Relaxed structures: Zr2HfTiO8

In Zr2HfTiO8, every Zr atom was replaced by Ge, Mo or Ta. Each began in the structure of Zr2HfTiO8, and the atoms and the lattice relaxed within its symmetry.

Ge2HfTiO8 (Immm), relaxed in PBEsol (VASP):
{"group": "Immm", "cell": {"a": 5.931, "b": 6.45, "c": 6.549}, "sites": [["Ge", "4e", 0.2484, 0, 0], ["Hf", "2c", 0, 0, 0.5], ["O", "4i", 0, 0, 0.1862], ["O", "4j", 0, 0.5, 0.312], ["O", "8n", 0.237, 0.2963, 0], ["Ti", "2d", 0, 0.5, 0]]}

Mo2HfTiO8 (Immm), held on the lattice of Zr2HfTiO8, spin-polarized, relaxed in PBEsol (VASP):
{"group": "Immm", "cell": {"a": 6.319, "b": 6.752, "c": 6.771}, "sites": [["Hf", "2d", 0, 0.5, 0], ["Mo", "4e", 0.2471, 0.5, 0.5], ["O", "4g", 0, 0.1869, 0], ["O", "4h", 0, 0.3058, 0.5], ["O", "8m", 0.2416, 0, 0.3044], ["Ti", "2c", 0, 0, 0.5]]}
